Relaxed structures: SrLuCuS3

In SrLuCuS3, every Lu atom was replaced by Sc or Bi. Each began in the structure of SrLuCuS3, and the atoms and the lattice relaxed within its symmetry.

SrLuCuS3 (Cmcm), relaxed in PBE (VASP):
{"group": "Cmcm", "cell": {"a": 3.907, "b": 13.046, "c": 10.071}, "sites": [["Cu", "4c", 0, 0.4725, 0.75], ["Lu", "4a", 0, 0, 0], ["S", "4c", 0, 0.076, 0.75], ["S", "8f", 0, 0.3653, 0.5651], ["Sr", "4c", 0, 0.2507, 0.25]]}

SrLuCuS3 (Cmcm), relaxed in AM05 (SIESTA):
{"group": "Cmcm", "cell": {"a": 3.867, "b": 12.859, "c": 9.903}, "sites": [["Cu", "4c", 0, 0.4728, 0.75], ["Lu", "4a", 0, 0, 0], ["S", "4c", 0, 0.0758, 0.75], ["S", "8f", 0, 0.364, 0.563], ["Sr", "4c", 0, 0.2506, 0.25]]}

SrScCuS3 (Cmcm), relaxed in PBE (VASP):
{"group": "Cmcm", "cell": {"a": 3.842, "b": 12.968, "c": 9.786}, "sites": [["Cu", "4c", 0, 0.4717, 0.75], ["S", "4c", 0, 0.0739, 0.75], ["S", "8f", 0, 0.3681, 0.5585], ["Sc", "4a", 0, 0, 0], ["Sr", "4c", 0, 0.251, 0.25]]}

SrScCuS3 (Cmcm), relaxed in AM05 (SIESTA):
{"group": "Cmcm", "cell": {"a": 3.808, "b": 12.768, "c": 9.657}, "sites": [["Cu", "4c", 0, 0.4718, 0.25], ["S", "4c", 0, 0.0736, 0.25], ["S", "8f", 0, 0.3669, 0.0565], ["Sc", "4a", 0, 0, 0], ["Sr", "4c", 0, 0.2504, 0.75]]}

SrBiCuS3 (Cmcm), relaxed in PBE (VASP):
{"group": "Cmcm", "cell": {"a": 4.011, "b": 13.09, "c": 10.552}, "sites": [["Bi", "4a", 0, 0, 0], ["Cu", "4c", 0, 0.4704, 0.25], ["S", "4c", 0, 0.078, 0.25], ["S", "8f", 0, 0.3587, 0.0723], ["Sr", "4c", 0, 0.25, 0.75]]}

SrBiCuS3 (Cmcm), relaxed in AM05 (SIESTA):
{"group": "Cmcm", "cell": {"a": 3.988, "b": 12.86, "c": 10.447}, "sites": [["Bi", "4a", 0, 0, 0], ["Cu", "4c", 0, 0.4698, 0.75], ["S", "4c", 0, 0.0769, 0.75], ["S", "8f", 0, 0.3558, 0.5707], ["Sr", "4c", 0, 0.2504, 0.25]]}

SrScCuS3 (Cmcm), held on the lattice of SrLuCuS3, relaxed in PBE (VASP):
{"group": "Cmcm", "cell": {"a": 3.907, "b": 13.046, "c": 10.071}, "sites": [["Cu", "4c", 0, 0.474, 0.75], ["S", "4c", 0, 0.0748, 0.75], ["S", "8f", 0, 0.3711, 0.5618], ["Sc", "4a", 0, 0, 0], ["Sr", "4c", 0, 0.2493, 0.25]]}

SrScCuS3 (Cmcm), held on the lattice of SrLuCuS3, relaxed in AM05 (SIESTA):
{"group": "Cmcm", "cell": {"a": 3.867, "b": 12.859, "c": 9.902}, "sites": [["Cu", "4c", 0, 0.4733, 0.25], ["S", "4c", 0, 0.0737, 0.25], ["S", "8f", 0, 0.3695, 0.0591], ["Sc", "4a", 0, 0, 0], ["Sr", "4c", 0, 0.2493, 0.75]]}
